Crystal record: FePt2Ni5 (P4/mmm)

The starting structure is that of PtNi3 (Pm-3m), with 1/6 of the Ni replaced by Fe in one ordered arrangement.

We optimised the atoms and lattice with plane-wave PBEsol in VASP, keeping the symmetry. We then ran r2SCAN (VASP) on the result. For comparison we relaxed it with the machine-learned potential PET-OMat-S.

Computing times, on virtual CPUs of a shared Intel Xeon server
Method | k-points | One run
PBEsol (VASP) | 8×8×11 | 3.8 min on 2 CPUs
r2SCAN (VASP) | 8×8×11 | 4.1 min on 8 CPUs
PET-OMat-S | n/a | under 1 s on 1 CPU
One run is the wall time to compute the 8-atom cell from scratch, at fixed geometry with those k-points, plus any analysis of its bands, orbitals and charges, which differs between methods.

The density of states is a broadened average over interpolated bands, and can be 20% or more from the value at the Fermi level itself. Bulk FePt2Ni5 was computed with parallel spins. At its relaxed geometry under PBEsol, the lower of two antiparallel starts ends about 25 meV per magnetic atom higher, and no other order was tried.

The crystal is tetragonal, P4/mmm (No. 123), with a = 5.109 Å, c = 3.609 Å. Its sites are Fe 1c (1/2, 1/2, 0); Ni 4k (0.251, 0.251, 1/2), 1a (0, 0, 0); Pt 2f (0, 1/2, 0).

At 0 K, PET-OMat-S finds no imaginary vibration in a supercell of 64 atoms.

Formation energy (eV/atom): PBEsol gives −0.111, PET-OMat-S gives −0.124
Spin moment per atom (μB): PBEsol gives 0.83, r2SCAN gives 0.95
Volume per atom (Å³): PBEsol gives 11.77, PET-OMat-S gives 12.19
Bulk modulus (GPa): PET-OMat-S gives 131
Density of states at E_F (states/eV per atom): PBEsol gives 1.27, r2SCAN gives 0.91

It has no band gap in PBEsol, and the states at the Fermi level are mainly Ni d. The force field EAM disagrees on the bulk modulus, giving 202 GPa.